Relaxed structures: Ti9Nb

Hydrostatic pressure was applied to Ti9Nb. The atoms and the lattice relaxed at each pressure.

Ti9Nb (P-6m2), at 5 GPa, relaxed in r2SCAN (VASP):
{"group": "P-6m2", "cell": {"a": 2.89, "c": 23.179}, "sites": [["Nb", "1e", "2/3", "1/3", 0], ["Ti", "1d", "1/3", "2/3", 0.5], ["Ti", "2h", "1/3", "2/3", 0.1044], ["Ti", "2h", "1/3", "2/3", 0.3023], ["Ti", "2i", "2/3", "1/3", 0.2024], ["Ti", "2i", "2/3", "1/3", 0.4009]]}

Ti9Nb (P-6m2), at 5 GPa, relaxed in PBEsol (VASP):
{"group": "P-6m2", "cell": {"a": 2.849, "c": 22.966}, "sites": [["Nb", "1e", "2/3", "1/3", 0], ["Ti", "1d", "1/3", "2/3", 0.5], ["Ti", "2h", "1/3", "2/3", 0.1048], ["Ti", "2h", "1/3", "2/3", 0.3024], ["Ti", "2i", "2/3", "1/3", 0.2028], ["Ti", "2i", "2/3", "1/3", 0.4011]]}

Ti9Nb (P-6m2), at 10 GPa, relaxed in r2SCAN (VASP):
{"group": "P-6m2", "cell": {"a": 2.856, "c": 22.941}, "sites": [["Nb", "1e", "2/3", "1/3", 0], ["Ti", "1d", "1/3", "2/3", 0.5], ["Ti", "2h", "1/3", "2/3", 0.1047], ["Ti", "2h", "1/3", "2/3", 0.3024], ["Ti", "2i", "2/3", "1/3", 0.2027], ["Ti", "2i", "2/3", "1/3", 0.401]]}

Ti9Nb (P-6m2), at 10 GPa, relaxed in PBEsol (VASP):
{"group": "P-6m2", "cell": {"a": 2.816, "c": 22.728}, "sites": [["Nb", "1e", "2/3", "1/3", 0], ["Ti", "1d", "1/3", "2/3", 0.5], ["Ti", "2h", "1/3", "2/3", 0.105], ["Ti", "2h", "1/3", "2/3", 0.3025], ["Ti", "2i", "2/3", "1/3", 0.2031], ["Ti", "2i", "2/3", "1/3", 0.4012]]}

Ti9Nb (P-6m2), at 20 GPa, relaxed in r2SCAN (VASP):
{"group": "P-6m2", "cell": {"a": 2.801, "c": 22.508}, "sites": [["Nb", "1e", "2/3", "1/3", 0], ["Ti", "1d", "1/3", "2/3", 0.5], ["Ti", "2h", "1/3", "2/3", 0.1051], ["Ti", "2h", "1/3", "2/3", 0.3025], ["Ti", "2i", "2/3", "1/3", 0.2031], ["Ti", "2i", "2/3", "1/3", 0.4012]]}

Ti9Nb (P-6m2), at 20 GPa, relaxed in PBEsol (VASP):
{"group": "P-6m2", "cell": {"a": 2.76, "c": 22.331}, "sites": [["Nb", "1e", "2/3", "1/3", 0], ["Ti", "1d", "1/3", "2/3", 0.5], ["Ti", "2h", "1/3", "2/3", 0.1054], ["Ti", "2h", "1/3", "2/3", 0.3026], ["Ti", "2i", "2/3", "1/3", 0.2035], ["Ti", "2i", "2/3", "1/3", 0.4014]]}
